Relaxed structures: WMoC

The amount of P in WMoC was varied, by putting it in place of one C atom (next to 2 Mo and 4 W) in cells of 24 and 12 atoms. In each cell the atoms and the lattice relaxed.

P substituting for C (next to 2 Mo and 4 W) in WMoC (P21212), 12.5% P, relaxed in r2SCAN:
24
Lattice="4.7647 5.3234 0 4.7594 -5.3184 0 -4.7621 -0.0025 -6.0981" pbc="T T T"
C -0.001 -2.653 -5.328
Mo 1.268 -0.889 -5.279
Mo -1.268 0.889 -5.279
Mo 3.536 0.896 -5.322
C 0.001 2.653 -5.328
Mo 1.229 4.427 -5.322
W 1.19 -3.646 -3.931
W -1.217 -1.761 -3.859
W 3.569 -1.672 -3.931
W 1.217 1.761 -3.859
C 0 0 -3.845
C 4.762 0.002 -3.838
W 5.948 -0.931 -2.299
W 3.576 0.935 -2.299
C 2.382 2.662 -2.285
W 3.605 -4.602 -2.243
P 2.38 -2.659 -2.164
W 1.154 -0.716 -2.243
Mo 1.159 1.778 -0.781
Mo 3.606 3.546 -0.781
Mo 3.77 -1.552 -0.733
C 7.133 -0.058 -0.748
C 2.391 0.063 -0.748
Mo 5.754 1.557 -0.733

P substituting for C (next to 2 Mo and 4 W) in WMoC (P21212), 12.5% P, relaxed in PBEsol:
24
Lattice="4.7522 5.287 0 4.751 -5.2858 0 -4.7516 -0.0006 -6.0606" pbc="T T T"
C 0.002 -2.637 -5.301
Mo 1.263 -0.891 -5.25
Mo -1.263 0.891 -5.25
Mo 3.533 0.895 -5.296
C -0.002 2.637 -5.301
Mo 1.22 4.392 -5.296
W 1.186 -3.615 -3.903
W 3.565 -1.67 -3.903
W -1.21 -1.75 -3.829
C 0 0 -3.831
C 4.752 0.001 -3.82
W 1.21 1.75 -3.829
W 5.936 -0.922 -2.285
W 3.568 0.923 -2.285
C 2.376 2.644 -2.271
W 3.601 -4.571 -2.238
W 1.15 -0.715 -2.238
P 2.376 -2.643 -2.144
Mo 1.159 1.765 -0.776
Mo 3.593 3.522 -0.776
Mo 3.749 -1.546 -0.712
C 7.12 -0.06 -0.742
C 2.383 0.061 -0.742
Mo 5.754 1.547 -0.712

P substituting for C (next to 2 Mo and 4 W) in WMoC (P21212), 25% P, relaxed in r2SCAN:
12
Lattice="4.7641 0.0151 0 0.0167 5.4562 0 0 0 6.1851" pbc="T T T"
Mo 3.509 0.907 0.829
C 0.008 2.728 0.796
Mo 1.272 4.565 0.829
W 1.242 1.674 2.108
W 3.538 3.797 2.108
C 0 0 2.327
P 2.39 2.736 3.859
W 3.616 0.753 3.953
W 1.165 4.718 3.953
Mo 1.043 1.693 5.43
Mo 3.738 3.779 5.43
C 2.382 0.008 5.489

P substituting for C (next to 2 Mo and 4 W) in WMoC (P21212), 25% P, relaxed in PBEsol:
12
Lattice="4.7476 0.0073 0 0.0077 5.4105 0 0 0 6.1573" pbc="T T T"
Mo 3.502 0.9 0.814
C 0.004 2.705 0.775
Mo 1.253 4.517 0.814
W 1.212 1.687 2.126
W 3.543 3.731 2.126
C 0 0 2.288
W 3.605 0.746 3.906
P 2.378 2.709 3.875
W 1.15 4.672 3.906
C 2.374 0.004 5.45
Mo 1.052 1.662 5.432
Mo 3.703 3.756 5.432
